Computed properties of Sr3CaHg8 (Cm)

Sr3CaHg8 was built from CaAu2 (Imma) by replacing Au by Hg, then replacing 75% of the Ca by Sr in an ordered pattern.

Our DFT code relaxed the cell in PBEsol, with our DFT code's soft PAW datasets, plane waves to 420 eV, Gaussian smearing of 0.1 eV. A copy was also relaxed with the hybrid HSE06 (our DFT code) and the machine-learned potential PET-OMAD-S.

Computing times, on virtual CPUs of a shared AMD EPYC server
Method | k-points | One run
PBEsol (our DFT code) | 6×6×6 | 1.9 min on 2 CPUs
r2SCAN (our DFT code) | 6×6×6 | 2.6 min on 2 CPUs
HSE06 (our DFT code) | 6×6×6 | 2.1 min on 16 CPUs
PET-OMAD-S | n/a | under 1 s on 1 CPU
One run is the wall time to compute the 12-atom cell from scratch, at fixed geometry with those k-points, plus any analysis of its bands, orbitals and charges, which differs between methods.

The relaxed crystal lies within 0.1 Å of the higher symmetry Fmmm. In a test of crystals so near a higher symmetry, about one in twenty had stopped over 1 meV per atom short of its minimum. HSE06 tends to make a metal's bands too wide and its moments too large, so a GGA is often nearer to measurement. The density of states is a broadened average over interpolated bands, and can be 20% or more from the value at the Fermi level itself.

The crystal is monoclinic (Cm). Its primitive cell in extended XYZ format, in Å:
12
Lattice="2.4928 3.7193 4.3175 2.4928 -3.7193 4.3175 7.4548 3.7193 -4.3039" pbc="T T T"
Sr 2.514 1.86 4.341
Sr 7.445 1.86 4.322
Sr 9.926 1.86 -0.008
Ca 4.994 1.86 0.007
Hg 2.505 0.082 1.433
Hg 7.451 -0.014 1.455
Hg 9.937 3.725 2.898
Hg 4.989 3.734 2.876
Hg 4.997 -0.082 5.75
Hg 7.451 3.734 1.455
Hg 7.445 3.714 -1.419
Hg 4.988 -0.014 2.876

Property | PBEsol | HSE06 | PET-OMAD-S
Formation energy (eV/atom) | −0.556 | −0.524 | −0.560
Volume per atom (Å³) | 26.60 | 28.32 | 26.52
Bulk modulus (GPa) | n/a | n/a | 39
Density of states within 0.4 eV of E_F (states/eV per atom) | 0.57 | 0.49 | n/a

It has no band gap in PBEsol, and the states at the Fermi level are mainly Hg p and Sr d. It has none in HSE06 either. r2SCAN-L in the program VASP has no result, as it failed a test of convergence.

At 0 K, PBEsol finds a vibration that is very soft or unstable. Its PBEsol energy of mixing from CaHg2 and SrHg2 in the Imma structure is +6 meV/atom.